Relaxed structures: YSc5N6

One point defect at a time was put into YSc5N6: N vacancy (site 1 of 4); Y-on-Sc antisite (site 1 of 3). The perfect cell has 24 atoms. Its lattice was held, and the atoms relaxed.

A neutral N vacancy (site 1 of 4) in YSc5N6 (P2/m), 24-atom cell, relaxed in r2SCAN (VASP):
{"group": "C2/m", "cell": {"a": 11.223, "b": 6.477, "c": 9.714, "beta": 125.27}, "sites": [["N", "2b", 0, 0.5, 0], ["N", "4e", 0.25, 0.25, 0], ["N", "4i", 0.1755, 0, 0.6781], ["N", "4i", 0.1777, 0.5, 0.6769], ["N", "8j", 0.0839, 0.2473, 0.3269], ["Sc", "4i", 0.0855, 0.5, 0.8397], ["Sc", "4i", 0.0879, 0, 0.8324], ["Sc", "4i", 0.2475, 0, 0.494], ["Sc", "8j", 0.1687, 0.2576, 0.1696], ["Y", "4h", 0, 0.2525, 0.5]]}

A neutral N vacancy (site 1 of 4) in YSc5N6 (P2/m), 24-atom cell, relaxed in PBE (VASP):
{"group": "C2/m", "cell": {"a": 11.243, "b": 6.489, "c": 9.731, "beta": 125.27}, "sites": [["N", "2b", 0, 0.5, 0], ["N", "4e", 0.25, 0.25, 0], ["N", "4i", 0.1756, 0, 0.6784], ["N", "4i", 0.1777, 0.5, 0.6767], ["N", "8j", 0.0838, 0.247, 0.3268], ["Sc", "4i", 0.0855, 0.5, 0.8398], ["Sc", "4i", 0.088, 0, 0.8324], ["Sc", "4i", 0.2473, 0, 0.4935], ["Sc", "8j", 0.1688, 0.2577, 0.1697], ["Y", "4h", 0, 0.2525, 0.5]]}

A neutral Y-on-Sc antisite (site 1 of 3) in YSc5N6 (P2/m), 24-atom cell, relaxed in r2SCAN (VASP):
24
Lattice="0 6.4768 0 -5.6115 3.2384 -0.0007 0.001 -3.2384 7.9306" pbc="T T T"
N -2.854 3.238 0.037
N -5.587 4.815 0.032
N -2.804 6.477 -0.001
N -5.587 8.138 0.032
Sc -1.891 1.611 1.325
Sc -4.662 3.238 1.282
Sc -1.891 4.866 1.325
Sc -4.646 6.477 1.295
N -0.996 0 2.591
N -3.697 1.6 2.606
N -0.974 3.238 2.558
N -3.697 4.876 2.606
Y -5.607 4.867 3.946
Sc -2.814 6.477 3.944
Y -5.607 8.087 3.946
Sc -2.806 3.238 3.971
N -1.932 1.659 5.289
N -4.589 3.238 5.317
N -1.932 4.818 5.289
N -4.631 6.477 5.358
Y -0.944 0 6.644
Sc -3.729 1.618 6.624
Sc -3.729 4.859 6.624
Sc -0.944 3.238 6.655

A neutral Y-on-Sc antisite (site 1 of 3) in YSc5N6 (P2/m), 24-atom cell, relaxed in PBE (VASP):
24
Lattice="0 6.4889 0 -5.6214 3.2445 -0.0008 0.0011 -3.2445 7.9448" pbc="T T T"
N -2.859 3.244 0.036
N -5.597 4.824 0.032
N -2.809 6.489 0
N -5.597 8.154 0.032
Sc -1.894 1.613 1.327
Sc -4.67 3.244 1.285
Sc -1.894 4.876 1.327
Sc -4.654 6.489 1.298
N -0.998 0 2.595
N -3.704 1.604 2.61
N -0.977 3.244 2.564
N -3.704 4.885 2.61
Sc -2.81 3.244 3.977
Y -5.616 4.876 3.953
Sc -2.818 6.489 3.952
Y -5.616 8.102 3.953
N -1.936 1.662 5.299
N -4.597 3.244 5.327
N -1.936 4.827 5.299
N -4.639 6.489 5.367
Sc -3.735 1.621 6.636
Sc -3.735 4.868 6.636
Y -0.946 0 6.656
Sc -0.946 3.244 6.666
